Relaxed structures: TmYAg2

Biaxial strain was applied to TmYAg2 in the (111) plane. Positive strain is tensile. The atoms and the rest of the lattice relaxed, so that the only stress is the imposed one.

TmYAg2 (Fm-3m), spin-polarized, relaxed in PBE (VASP):
{"group": "Fm-3m", "cell": {"a": 7.294}, "sites": [["Ag", "8c", 0.25, 0.25, 0.25], ["Tm", "4b", 0, 0, 0.5], ["Y", "4a", 0, 0, 0]]}

TmYAg2 (Fm-3m), -1.5% biaxial strain in the (111) plane, spin-polarized, relaxed in PBE (VASP):
{"group": "R-3m", "cell": {"a": 5.081, "c": 12.778}, "sites": [["Ag", "6c", 0, 0, 0.2499], ["Tm", "3b", 0, 0, 0.5], ["Y", "3a", 0, 0, 0]]}

TmYAg2 (Fm-3m), -0.75% biaxial strain in the (111) plane, spin-polarized, relaxed in PBE (VASP):
{"group": "R-3m", "cell": {"a": 5.119, "c": 12.714}, "sites": [["Ag", "6c", 0, 0, 0.25], ["Tm", "3b", 0, 0, 0.5], ["Y", "3a", 0, 0, 0]]}

TmYAg2 (Fm-3m), +0.75% biaxial strain in the (111) plane, spin-polarized, relaxed in PBE (VASP):
{"group": "R-3m", "cell": {"a": 5.197, "c": 12.575}, "sites": [["Ag", "6c", 0, 0, 0.25], ["Tm", "3b", 0, 0, 0.5], ["Y", "3a", 0, 0, 0]]}

TmYAg2 (Fm-3m), +1.5% biaxial strain in the (111) plane, spin-polarized, relaxed in PBE (VASP):
{"group": "R-3m", "cell": {"a": 5.235, "c": 12.508}, "sites": [["Ag", "6c", 0, 0, 0.2499], ["Tm", "3b", 0, 0, 0.5], ["Y", "3a", 0, 0, 0]]}

TmYAg2 (Fm-3m), +1.5% biaxial strain in the (111) plane, other dimensions held, spin-polarized, relaxed in PBE (VASP):
{"group": "R-3m", "cell": {"a": 5.235, "c": 12.634}, "sites": [["Ag", "6c", 0, 0, 0.25], ["Tm", "3b", 0, 0, 0.5], ["Y", "3a", 0, 0, 0]]}
